Relaxed structures: YTaO4

In YTaO4, one Ta atom in 4 was replaced by Al, Ga or Ba. All runs used one cell of 24 atoms, in which the atoms and the lattice relaxed.

Al substituting for Ta in YTaO4 (C2/c), 1 in 4, spin-polarized, relaxed in r2SCAN:
24
Lattice="-0.1913 -5.4739 -3.809 -0.1913 5.4739 -3.809 6.9922 0 -0.0206" pbc="T T T"
O 4.213 -0.372 -6.788
Al 2.287 1.013 -6.673
O 0.362 -0.372 -6.559
O 5.492 3.185 -5.168
O 2.031 -2.274 -5.103
O 2.338 0.394 -4.992
Y 4.14 -1.409 -4.79
Ta 0.656 -1.065 -4.795
Y 0.626 4.065 -4.748
O 5.815 0.351 -4.622
O 6.267 -2.289 -4.39
O 2.735 3.2 -4.435
O 3.818 -3.257 -3.239
O 0.383 2.304 -3.212
O 0.838 -0.348 -2.979
Y 5.975 -4.069 -2.875
Ta 5.975 1.14 -2.875
Y 2.479 1.424 -2.864
O 4.119 -0.348 -2.75
O 1.14 -3.257 -2.49
O 4.574 2.304 -2.517
O 6.135 0.351 -1.128
Ta 4.301 -1.065 -0.934
O 2.62 0.394 -0.737

Al substituting for Ta in YTaO4 (C2/c), 1 in 4, spin-polarized, relaxed in PBEsol:
24
Lattice="-0.1847 -5.435 -3.7848 -0.1847 5.435 -3.7848 6.9909 0 -0.0324" pbc="T T T"
O 4.263 -0.396 -6.737
Al 2.298 1.142 -6.636
O 0.333 -0.396 -6.534
O 2.061 -2.262 -5.088
O 5.492 3.135 -5.12
O 2.345 0.393 -4.988
Ta 0.664 -1.062 -4.78
Y 4.165 -1.431 -4.742
Y 0.616 4.004 -4.745
O 5.826 0.321 -4.6
O 6.28 -2.3 -4.398
O 2.72 3.173 -4.398
O 3.875 -3.201 -3.224
O 0.397 2.292 -3.181
O 0.85 -0.326 -2.967
Y 5.979 -4.041 -2.867
Ta 5.979 1.128 -2.867
Y 2.483 1.413 -2.851
O 4.117 -0.326 -2.735
O 1.091 -3.201 -2.478
O 4.569 2.292 -2.52
O 6.132 0.321 -1.134
Ta 4.302 -1.062 -0.921
O 2.621 0.393 -0.713

Ga substituting for Ta in YTaO4 (C2/c), 1 in 4, spin-polarized, relaxed in r2SCAN:
24
Lattice="-0.1718 -5.4874 -3.8027 -0.1718 5.4874 -3.8027 7.0488 0 -0.0586" pbc="T T T"
O 4.335 -0.392 -6.835
Ga 2.343 1.075 -6.677
O 0.35 -0.392 -6.519
O 5.551 3.18 -5.189
O 2.084 -2.298 -5.094
O 2.412 0.356 -4.973
Y 4.203 -1.389 -4.818
Ta 0.698 -1.097 -4.781
Y 0.654 4.099 -4.732
O 5.862 0.35 -4.63
O 2.773 3.189 -4.457
O 6.355 -2.308 -4.421
O 3.93 -3.194 -3.246
O 0.407 2.307 -3.218
O 0.871 -0.347 -2.986
Y 6.039 -4.097 -2.903
Ta 6.039 1.162 -2.903
Y 2.514 1.421 -2.874
O 4.158 -0.347 -2.762
O 1.099 -3.194 -2.502
O 4.622 2.307 -2.53
O 6.216 0.35 -1.177
Ta 4.331 -1.097 -0.967
O 2.617 0.356 -0.775

Ga substituting for Ta in YTaO4 (C2/c), 1 in 4, spin-polarized, relaxed in PBEsol:
24
Lattice="-0.1644 -5.4391 -3.7798 -0.1644 5.4391 -3.7798 7.037 0 -0.0715" pbc="T T T"
O 4.364 -0.406 -6.793
Ga 2.351 1.182 -6.641
O 0.338 -0.406 -6.49
O 2.102 -2.296 -5.077
O 5.563 3.129 -5.134
O 2.417 0.339 -4.963
Y 4.204 -1.4 -4.777
Ta 0.703 -1.093 -4.764
Y 0.662 4.039 -4.726
O 5.865 0.324 -4.614
O 6.341 -2.31 -4.44
O 2.765 3.144 -4.426
O 3.972 -3.132 -3.212
O 0.422 2.297 -3.187
O 0.869 -0.321 -2.972
Y 6.034 -4.051 -2.897
Ta 6.034 1.149 -2.897
Y 2.516 1.398 -2.862
O 4.162 -0.321 -2.751
O 1.059 -3.132 -2.512
O 4.609 2.297 -2.536
O 6.203 0.324 -1.181
Ta 4.328 -1.093 -0.96
O 2.614 0.339 -0.76

Ba substituting for Ta in YTaO4 (C2/c), 1 in 4, spin-polarized, relaxed in r2SCAN:
24
Lattice="-0.0868 -5.6502 -3.7751 -0.0868 5.6502 -3.7751 7.3902 0 -0.232" pbc="T T T"
O 4.632 -0.504 -7.098
Ba 2.619 1.299 -6.693
O 0.607 -0.504 -6.288
O 2.463 -2.63 -5.055
O 5.964 3.38 -5.105
Y 4.619 -1.377 -4.866
O 5.853 0.601 -4.814
O 6.752 -2.27 -4.739
Ta 1.111 -1.345 -4.671
O 2.863 3.02 -4.557
O 2.703 -0.114 -4.526
O 0.478 2.328 -3.294
O 0.568 -0.279 -3.122
Y 6.401 -4.207 -3.034
O 4.642 -2.761 -2.994
Ta 6.401 1.205 -3.034
Y 2.706 1.452 -2.918
O 0.77 -2.761 -2.843
O 4.844 -0.279 -2.715
O 4.934 2.328 -2.543
O 2.709 -0.114 -1.31
O 6.95 0.601 -1.255
Ta 4.301 -1.345 -1.166
Y 0.793 -1.377 -0.97

Ba substituting for Ta in YTaO4 (C2/c), 1 in 4, spin-polarized, relaxed in PBEsol:
24
Lattice="-0.085 -5.5883 -3.7588 -0.085 5.5883 -3.7588 7.3511 0 -0.2337" pbc="T T T"
O 4.621 -0.485 -7.062
Ba 2.608 1.281 -6.666
O 0.595 -0.485 -6.269
O 5.956 3.325 -5.077
O 2.46 -2.614 -5.027
Y 4.582 -1.37 -4.843
O 5.844 0.578 -4.792
O 6.696 -2.263 -4.729
Ta 1.092 -1.342 -4.647
O 2.695 -0.109 -4.53
O 2.84 2.974 -4.545
O 0.492 2.338 -3.26
O 0.599 -0.247 -3.103
Y 6.369 -4.167 -3.024
O 4.614 -2.735 -2.967
Ta 6.369 1.209 -3.024
Y 2.693 1.415 -2.907
O 0.772 -2.735 -2.847
O 4.787 -0.247 -2.71
O 4.894 2.338 -2.553
O 2.691 -0.109 -1.284
O 6.893 0.578 -1.255
Ta 4.294 -1.342 -1.167
Y 0.804 -1.37 -0.971
